Computed properties of PdSi2 (Fm-3m)

PdSi2 was built from NiSi2 (Fm-3m) by replacing Ni by Pd.

The geometry is from r2SCAN (our DFT code, 500 eV cutoff) under symmetry constraints. Values from the hybrid HSE06 (our DFT code), PBEsol (our DFT code) and the hybrid HSE12+SOC (our DFT code) follow a separate relaxation.

Computing times, on virtual CPUs of a shared AMD EPYC server
Method | k-points | One run
r2SCAN (our DFT code) | 13×13×13 | 14 s on 1 CPU
r2SCAN (VASP) | 13×13×13 | not given
PBEsol (our DFT code) | 13×13×13 | 12 s on 1 CPU
r2SCAN (our DFT code, second run) | 13×13×13 | 6.9 s on 1 CPU
HSE06 (our DFT code) | 11×11×11 | 25 s on 4 CPUs
HSE12+SOC (our DFT code) | 11×11×11 | 54 s on 12 CPUs
RPA@r2SCAN (VASP) | n/a | not given
One run is the wall time to compute the 3-atom cell from scratch, at fixed geometry with those k-points, plus any analysis of its bands, orbitals and charges, which differs between methods. The RPA's time for a cell covers about twenty starts of its program, on the primitive cell and several k-meshes, which count as one run.

A machine-learned potential finds that this structure, once disturbed, distorts and gains at least 8 meV per atom. The Fermi velocity is from interpolated bands, which at times puts it 10 to 20% too low. HSE06 tends to make a metal's bands too wide and its moments too large, so a GGA is often nearer to measurement. HSE12+SOC tends to make a metal's bands too wide and its moments too large, so a GGA is often nearer to measurement. HSE12 is a refit of the screened hybrid HSE06, with more exact exchange. The density of states is a broadened average over interpolated bands, and can be 20% or more from the value at the Fermi level itself.

The crystal is cubic (Fm-3m). Its primitive cell in POSCAR format:
PdSi2
1.0
0 2.8843 2.8843
2.8843 0 2.8843
2.8843 2.8843 0
Si Pd
2 1
Direct
0.25 0.25 0.25
0.75 0.75 0.75
0 0 0

Property | r2SCAN | HSE06 | PBEsol | HSE12+SOC
Formation energy (eV/atom) | −0.148 | −0.227 | −0.286 | n/a
Volume per atom (Å³) | 16.00 | 15.85 | 15.86 | 15.73
Density of states at E_F (states/eV per atom) | 0.28 | 0.25 | 0.30 | 0.23
Highest phonon at Γ (cm⁻¹) | 264 | 275 | 271 | 280
Mean Fermi velocity (10⁵ m/s) | 8.4 | 9.0 | 7.8 | 9.2

It has no band gap in r2SCAN, and the states at the Fermi level are mainly Si p, Si s and Pd d. It has none in HSE06 or HSE12+SOC either.

At 0 K, r2SCAN finds no imaginary vibration at the zone centre, though PBEsol finds almost no stiffness against one strain. The RPA's numerical error is about 5 meV per atom in a crystal with a clear gap and 15 in one without, or at times three times that, so it doesn't resolve smaller differences. In RPA@r2SCAN (VASP), at the r2SCAN geometry, this crystal's formation energy from the elements is −0.102 eV/atom.